Relaxed structures: Mg2CdHgSe4

In Mg2CdHgSe4, one Se atom in 16 was replaced by As, Te or Bi. All runs used one cell of 32 atoms, in which the atoms and the lattice relaxed.

As substituting for Se in Mg2CdHgSe4 (I-42m), 1 in 16, relaxed in r2SCAN:
32
Lattice="-6.0031 6.0031 -0.0134 6.0559 6.0559 0 0.0134 6.0425 -12.1912" pbc="T T T"
Cd -2.984 9.04 -12.181
Hg -5.978 12.034 -12.178
Se 1.537 7.601 -10.612
Se -1.457 10.533 -10.605
Se 4.511 10.575 -10.612
Se 1.579 13.569 -10.605
Mg -2.927 12.112 -9.207
Mg 0 15.039 -9.207
Mg 0.018 9.039 -9.104
Mg 3.073 12.093 -9.104
As -4.54 10.596 -7.847
Se 1.535 10.577 -7.696
Se -1.436 13.548 -7.677
Se -1.479 7.535 -7.616
Hg -3.19 9.246 -6.175
Cd 0.078 5.978 -6.073
Hg 3.037 9.075 -6.08
Cd 0.057 12.055 -6.058
Se -1.475 4.516 -4.485
Se -4.466 7.504 -4.507
Se 1.54 7.531 -4.485
Se -1.448 10.522 -4.507
Mg 0.012 2.979 -3.051
Mg 3.077 6.044 -3.051
Mg -2.979 6.015 -3.033
Mg 0.041 9.035 -3.033
Se 1.543 4.513 -1.655
Se -1.472 7.528 -1.593
Se 4.553 7.559 -1.587
Se 1.572 10.54 -1.599
Cd 3.012 3.044 -0.032
Hg 0.061 5.995 -0.013

As substituting for Se in Mg2CdHgSe4 (I-42m), 1 in 16, relaxed in PBEsol:
32
Lattice="-5.9736 5.9736 -0.0126 6.0323 6.0323 0 0.017 6.0153 -12.1089" pbc="T T T"
Cd -2.966 8.998 -12.096
Hg -5.947 11.979 -12.09
Se 1.532 7.57 -10.556
Se 4.495 10.532 -10.556
Se -1.443 10.484 -10.549
Se 1.58 13.507 -10.549
Mg -2.905 12.059 -9.145
Mg 0.005 14.97 -9.145
Mg 0.02 8.995 -9.037
Mg 3.07 12.045 -9.037
As -4.513 10.545 -7.791
Se 1.533 10.531 -7.631
Se -1.422 13.487 -7.605
Se -1.468 7.5 -7.54
Hg -3.155 9.188 -6.137
Cd 0.09 5.942 -6.029
Hg 3.028 9.036 -6.04
Cd 0.065 12 -6.014
Se -1.47 4.497 -4.47
Se -4.439 7.473 -4.496
Se 1.536 7.503 -4.47
Se -1.44 10.471 -4.496
Mg 0.011 2.965 -3.033
Mg -2.965 5.989 -3.009
Mg 3.067 6.022 -3.033
Mg 0.043 8.997 -3.009
Se 1.535 4.498 -1.637
Se -1.462 7.495 -1.566
Se 4.537 7.528 -1.561
Se 1.568 10.497 -1.572
Cd 2.996 3.036 -0.034
Hg 0.063 5.969 -0.01

Te substituting for Se in Mg2CdHgSe4 (I-42m), 1 in 16, relaxed in r2SCAN:
32
Lattice="-6.1031 6.1031 -0.0004 6.1066 6.1066 0 0.0013 6.1053 -12.0517" pbc="T T T"
Hg -0.005 6.112 -12.034
Cd -3.039 9.145 -12.034
Se 1.54 7.683 -10.502
Se -1.491 10.666 -10.5
Se 4.53 10.674 -10.502
Se 1.547 13.704 -10.5
Mg -2.956 12.296 -9.152
Mg -0.083 15.169 -9.152
Mg 0.003 9.152 -9.026
Mg 3.061 12.21 -9.026
Se -1.519 7.625 -7.599
Te -4.604 10.71 -7.61
Se 1.516 10.697 -7.613
Se -1.508 13.721 -7.589
Hg -3.029 9.136 -5.955
Hg 3.041 9.172 -6.032
Cd 0.015 12.198 -6.017
Cd -0.072 6.179 -5.916
Se -1.552 4.579 -4.405
Se -4.586 7.581 -4.41
Se 1.528 7.658 -4.405
Se -1.474 10.693 -4.41
Mg -0.011 3.03 -3.028
Mg -3.065 6.087 -2.967
Mg 3.076 6.118 -3.028
Mg 0.019 9.172 -2.967
Se 1.543 4.564 -1.655
Se -1.532 7.638 -1.582
Se 4.571 7.642 -1.575
Se 1.543 10.67 -1.529
Cd 3.032 3.075 -0.056
Hg 0.033 6.074 -0.057

Te substituting for Se in Mg2CdHgSe4 (I-42m), 1 in 16, relaxed in PBEsol:
32
Lattice="-6.0809 6.0809 -0.0002 6.0809 6.0809 0 -0.0002 6.0811 -11.9567" pbc="T T T"
Hg -0.006 6.087 -11.939
Cd -3.03 9.111 -11.94
Se 1.529 7.653 -10.433
Se -1.487 10.622 -10.43
Se 4.509 10.633 -10.433
Se 1.539 13.648 -10.43
Mg -2.945 12.252 -9.083
Mg -0.09 15.107 -9.083
Mg 0 9.114 -8.951
Mg 3.048 12.162 -8.951
Se -1.515 7.596 -7.518
Te -4.588 10.669 -7.547
Se 1.508 10.654 -7.538
Se -1.507 13.669 -7.508
Hg 3.026 9.136 -5.983
Cd 0.012 12.15 -5.969
Cd -0.067 6.148 -5.872
Hg -3.019 9.1 -5.909
Se -1.547 4.562 -4.385
Se -4.568 7.555 -4.391
Se 1.519 7.628 -4.385
Se -1.474 10.649 -4.391
Mg -0.013 3.018 -3.006
Mg 3.063 6.094 -3.006
Mg -3.054 6.066 -2.943
Mg 0.015 9.135 -2.943
Se 1.533 4.548 -1.631
Se -1.527 7.608 -1.552
Se 4.552 7.61 -1.548
Se 1.533 10.629 -1.502
Cd 3.017 3.064 -0.057
Hg 0.031 6.05 -0.054

Bi substituting for Se in Mg2CdHgSe4 (I-42m), 1 in 16, spin-polarized, relaxed in r2SCAN:
32
Lattice="-6.0235 6.0235 -0.0036 6.1038 6.1038 0 0.0364 6.0674 -12.272" pbc="T T T"
Hg 0.039 6.065 -12.226
Cd -2.959 9.063 -12.227
Se 1.576 7.682 -10.73
Se -1.377 10.573 -10.711
Se 4.526 10.631 -10.73
Se 1.635 13.585 -10.711
Mg -2.778 12.275 -9.413
Mg -0.068 14.985 -9.413
Mg 0.059 9.073 -9.155
Mg 3.135 12.148 -9.155
Bi -4.577 10.681 -7.916
Se 1.568 10.64 -7.754
Se -1.453 7.557 -7.674
Se -1.409 13.617 -7.708
Hg -3.103 9.207 -6.079
Hg 3.057 9.151 -6.127
Cd 0.101 12.106 -6.086
Cd -0.005 6.108 -5.926
Se -1.531 4.515 -4.462
Se -4.494 7.483 -4.484
Se 1.589 7.635 -4.462
Se -1.38 10.598 -4.484
Mg 0 2.97 -3.077
Mg 3.134 6.104 -3.077
Mg -3.008 6.022 -2.989
Mg 0.082 9.112 -2.989
Se 1.564 4.539 -1.751
Se -1.46 7.564 -1.604
Se 4.594 7.614 -1.577
Se 1.607 10.601 -1.532
Cd 3.013 3.091 -0.103
Hg 0.11 5.994 -0.079

Bi substituting for Se in Mg2CdHgSe4 (I-42m), 1 in 16, spin-polarized, relaxed in PBEsol:
32
Lattice="-5.9919 5.9919 -0.0023 6.0772 6.0772 0 0.0403 6.0369 -12.1897" pbc="T T T"
Hg 0.043 6.034 -12.136
Cd -2.941 9.019 -12.144
Se 1.57 7.649 -10.673
Se -1.361 10.515 -10.652
Se 4.505 10.584 -10.673
Se 1.639 13.515 -10.652
Mg -2.751 12.22 -9.354
Mg -0.066 14.905 -9.354
Mg 0.061 9.022 -9.084
Mg 3.132 12.093 -9.084
Bi -4.55 10.627 -7.871
Se 1.563 10.592 -7.689
Se -1.438 7.515 -7.591
Se -1.398 13.552 -7.63
Hg 3.045 9.11 -6.089
Hg -3.068 9.145 -6.047
Cd 0.107 12.047 -6.041
Cd 0.014 6.063 -5.875
Se -4.464 7.452 -4.476
Se -1.375 10.541 -4.476
Se -1.527 4.492 -4.446
Se 1.585 7.604 -4.446
Mg -0.002 2.953 -3.058
Mg 3.124 6.079 -3.058
Mg -2.992 5.995 -2.964
Mg 0.082 9.07 -2.964
Se 1.553 4.524 -1.736
Se -1.45 7.527 -1.574
Se 4.577 7.578 -1.55
Se 1.601 10.554 -1.506
Cd 2.993 3.084 -0.107
Hg 0.111 5.966 -0.072
